Relaxed structures: ZnMn3O7

One point defect at a time was put into ZnMn3O7: O vacancy (next to 3 Mn); Mn-on-Zn antisite; Mn interstitial. The perfect cell has 44 atoms. Its lattice was held, and the atoms relaxed.

A neutral O vacancy (next to 3 Mn) in ZnMn3O7 (R-3), 44-atom cell, spin-polarized, not the ground state, relaxed in r2SCAN:
43
Lattice="-3.7598 6.5121 0 3.7598 6.5121 0 -3.7598 2.1707 -9.5238" pbc="T T T"
Mn -3.211 4.941 -9.493
Mn -5.41 6.86 -9.499
Mn -2.647 7.802 -9.507
O -4.82 5.274 -8.561
O -2.134 6.247 -8.566
O -4.313 8.083 -8.571
O -2.586 3.524 -8.488
O -1.733 9.048 -8.493
O -3.752 10.874 -8.532
O -3.187 13.539 -8.489
Zn 0.003 8.703 -7.663
Zn -3.683 10.891 -6.589
O -0.582 6.016 -5.788
O -5.461 6.902 -5.765
O -2.809 7.605 -5.786
O -4.869 9.502 -5.838
O -3.209 4.884 -5.689
O 0.009 8.715 -5.701
O -1.996 10.471 -5.743
Mn -2.52 3.406 -4.829
Mn -2.125 6.161 -4.786
Mn -4.3 8.053 -4.789
Mn -1.118 11.78 -4.82
Mn 0.536 7.085 -4.717
Mn -1.679 8.939 -4.75
O -3.778 6.48 -3.767
O -1.101 7.384 -3.795
O 1.617 8.407 -3.797
O -1.758 4.636 -3.723
O 1.155 5.67 -3.722
O -3.217 9.122 -3.716
Zn -0.004 4.309 -2.942
Zn -3.755 6.555 -1.822
O -0.568 1.711 -1.024
O 0.004 4.36 -0.983
O -2.015 6.187 -1.027
O 0.565 7.158 -0.953
O -1.616 8.996 -0.952
O 1.061 9.966 -0.952
O -1.163 11.702 -1.041
Mn -1.104 7.434 -0.017
Mn 1.657 8.379 -0.017
Mn -0.541 10.301 -0.011

A neutral O vacancy (next to 3 Mn) in ZnMn3O7 (R-3), 44-atom cell, spin-polarized, not the ground state, relaxed in PBEsol:
43
Lattice="-3.7501 6.4953 0 3.7501 6.4953 0 -3.7501 2.1651 -9.5423" pbc="T T T"
Mn -3.2 4.918 -9.526
Mn -5.39 6.828 -9.524
Mn -2.639 7.767 -9.534
O -4.799 5.251 -8.592
O -2.132 6.218 -8.593
O -4.297 8.044 -8.595
O -2.575 3.511 -8.511
O -1.731 9.01 -8.517
O -3.742 10.833 -8.541
O -3.169 13.485 -8.507
Zn 0.008 8.668 -7.714
Zn -3.748 10.825 -6.591
O -0.58 5.99 -5.776
O -0.013 8.668 -5.762
O -4.905 9.461 -5.83
O -1.999 10.468 -5.79
O -3.22 4.933 -5.701
O -5.381 6.804 -5.725
O -2.709 7.705 -5.726
Mn -2.652 3.423 -4.797
Mn -2.112 6.172 -4.767
Mn -4.297 8.077 -4.786
Mn -1.639 8.985 -4.783
Mn -1.105 11.71 -4.814
Mn 0.546 7.06 -4.733
O -3.762 6.479 -3.764
O -1.055 7.415 -3.808
O 1.596 8.379 -3.818
O -1.797 4.652 -3.716
O 1.176 5.636 -3.736
O -3.162 9.152 -3.749
Zn -0.039 4.32 -2.959
Zn -3.743 6.512 -1.825
O -0.567 1.692 -1.032
O 0.004 4.338 -1.001
O -2.004 6.161 -1.028
O 0.564 7.13 -0.953
O -1.603 8.959 -0.952
O 1.06 9.922 -0.95
O -1.156 11.656 -1.039
Mn -1.096 7.404 -0.017
Mn 1.654 8.345 -0.017
Mn -0.536 10.257 -0.011

A neutral Mn-on-Zn antisite in ZnMn3O7 (R-3), 44-atom cell, spin-polarized, not the ground state, relaxed in r2SCAN:
{"group": "R3", "cell": {"a": 7.52, "c": 28.571}, "sites": [["Mn", "3a", 0, 0, 0.9342], ["Mn", "9b", 0.049, 0.8051, 0.6684], ["Mn", "9b", 0.0495, 0.8047, 0.1671], ["Mn", "9b", 0.1378, 0.4212, 0.4978], ["Mn", "9b", 0.1386, 0.4225, 0.0002], ["O", "3a", 0, 0, 0.1322], ["O", "3a", 0, 0, 0.3685], ["O", "3a", 0, 0, 0.6328], ["O", "3a", 0, 0, 0.8655], ["O", "9b", 0.0447, 0.8066, 0.3006], ["O", "9b", 0.0448, 0.8054, 0.7988], ["O", "9b", 0.0534, 0.7944, 0.0369], ["O", "9b", 0.0547, 0.7959, 0.5354], ["O", "9b", 0.1286, 0.4082, 0.6316], ["O", "9b", 0.1295, 0.4072, 0.1298], ["O", "9b", 0.1388, 0.4274, 0.8663], ["O", "9b", 0.139, 0.4286, 0.3678], ["Zn", "3a", 0, 0, 0.0642], ["Zn", "3a", 0, 0, 0.4362], ["Zn", "3a", 0, 0, 0.5643]]}

A neutral Mn-on-Zn antisite in ZnMn3O7 (R-3), 44-atom cell, spin-polarized, not the ground state, relaxed in PBEsol:
{"group": "R3", "cell": {"a": 7.5, "c": 28.627}, "sites": [["Mn", "3a", 0, 0, 0.9344], ["Mn", "9b", 0.0486, 0.8049, 0.668], ["Mn", "9b", 0.0493, 0.805, 0.1671], ["Mn", "9b", 0.138, 0.4214, 0.4982], ["Mn", "9b", 0.1391, 0.4226, 0.0001], ["O", "3a", 0, 0, 0.1319], ["O", "3a", 0, 0, 0.3688], ["O", "3a", 0, 0, 0.6322], ["O", "3a", 0, 0, 0.8667], ["O", "9b", 0.0446, 0.8066, 0.7993], ["O", "9b", 0.0451, 0.8078, 0.3006], ["O", "9b", 0.0528, 0.7934, 0.0369], ["O", "9b", 0.0539, 0.795, 0.5356], ["O", "9b", 0.1291, 0.4072, 0.13], ["O", "9b", 0.1306, 0.4112, 0.6314], ["O", "9b", 0.1389, 0.4292, 0.3672], ["O", "9b", 0.1395, 0.4285, 0.8662], ["Zn", "3a", 0, 0, 0.0639], ["Zn", "3a", 0, 0, 0.4364], ["Zn", "3a", 0, 0, 0.5639]]}

A neutral Mn interstitial in ZnMn3O7 (R-3), 44-atom cell, spin-polarized, not the ground state, relaxed in r2SCAN:
{"group": "R-3", "cell": {"a": 7.52, "c": 28.571}, "sites": [["Mn", "3b", 0, 0, 0.5], ["Mn", "18f", 0.0494, 0.8056, 0.9173], ["Mn", "18f", 0.0513, 0.8021, 0.4148], ["O", "6c", 0, 0, 0.1184], ["O", "6c", 0, 0, 0.381], ["O", "18f", 0.0426, 0.8075, 0.0494], ["O", "18f", 0.0436, 0.8136, 0.549], ["O", "18f", 0.0509, 0.7916, 0.2873], ["O", "18f", 0.0514, 0.7946, 0.7854], ["Zn", "6c", 0, 0, 0.1864], ["Zn", "6c", 0, 0, 0.3135]]}

A neutral Mn interstitial in ZnMn3O7 (R-3), 44-atom cell, spin-polarized, not the ground state, relaxed in PBEsol:
{"group": "R-3", "cell": {"a": 7.5, "c": 28.627}, "sites": [["Mn", "3b", 0, 0, 0.5], ["Mn", "18f", 0.0494, 0.8055, 0.9168], ["Mn", "18f", 0.0508, 0.802, 0.4152], ["O", "6c", 0, 0, 0.1188], ["O", "6c", 0, 0, 0.381], ["O", "18f", 0.0432, 0.8149, 0.5483], ["O", "18f", 0.0434, 0.8082, 0.05], ["O", "18f", 0.051, 0.7917, 0.2867], ["O", "18f", 0.0513, 0.794, 0.7858], ["Zn", "6c", 0, 0, 0.1866], ["Zn", "6c", 0, 0, 0.3135]]}
